Relaxed structures: ZnO

In ZnO, every Zn atom was replaced by Mg, Cd or Hg. Each began in the structure of ZnO, and the atoms and the lattice relaxed within its symmetry.

HgO (P63mc), relaxed in PBEsol (VASP) (doubtful):
{"group": "P6_3mc", "cell": {"a": 3.803, "c": 5.533}, "sites": [["Hg", "2b", "1/3", "2/3", 0.9713], ["O", "2b", "1/3", "2/3", 0.4037]]}
